Relaxed structures: Au3CuSn4

The amount of Ga in Au3CuSn4 was varied, by putting it in place of one Au atom (site 1 of 3) in cells of 32 and 16 atoms. In each cell the atoms and the lattice relaxed.

Au3CuSn4 (P2/m), relaxed in PBEsol (VASP):
{"group": "P2/m", "cell": {"a": 5.412, "b": 4.311, "c": 7.375, "beta": 90.48}, "sites": [["Au", "1a", 0, 0, 0], ["Au", "1f", 0, 0.5, 0.5], ["Au", "1h", 0.5, 0.5, 0.5], ["Cu", "1d", 0.5, 0, 0], ["Sn", "2m", 0.2539, 0, 0.6731], ["Sn", "2n", 0.2693, 0.5, 0.1538]]}

Ga substituting for Au (site 1 of 3) in Au3CuSn4 (P2/m), 8.33% Ga, relaxed in PBEsol (VASP):
{"group": "C2/m", "cell": {"a": 10.752, "b": 17.113, "c": 9.195, "beta": 125.36}, "sites": [["Au", "2b", 0, 0.5, 0], ["Au", "4g", 0, 0.25, 0], ["Au", "4h", 0, 0.1242, 0.5], ["Au", "4h", 0, 0.3731, 0.5], ["Au", "8j", 0.2496, 0.3756, 0.4993], ["Cu", "4e", 0.25, 0.25, 0], ["Cu", "4i", 0.2428, 0, 0.0022], ["Ga", "2a", 0, 0, 0], ["Sn", "4i", 0.2069, 0.5, 0.6706], ["Sn", "4i", 0.2112, 0, 0.6815], ["Sn", "8j", 0.0551, 0.1264, 0.8395], ["Sn", "8j", 0.0577, 0.3755, 0.8436], ["Sn", "8j", 0.2114, 0.2491, 0.6763]]}

Ga substituting for Au (site 1 of 3) in Au3CuSn4 (P2/m), 16.7% Ga, relaxed in PBEsol (VASP):
{"group": "C2/m", "cell": {"a": 10.731, "b": 8.614, "c": 9.163, "beta": 125.37}, "sites": [["Au", "2b", 0, 0.5, 0], ["Au", "4f", 0.25, 0.25, 0.5], ["Au", "4h", 0, 0.25, 0.5], ["Cu", "4i", 0.2422, 0, 0.0011], ["Ga", "2a", 0, 0, 0], ["Sn", "4i", 0.2094, 0.5, 0.6714], ["Sn", "4i", 0.2095, 0, 0.6781], ["Sn", "8j", 0.0574, 0.2542, 0.8429]]}
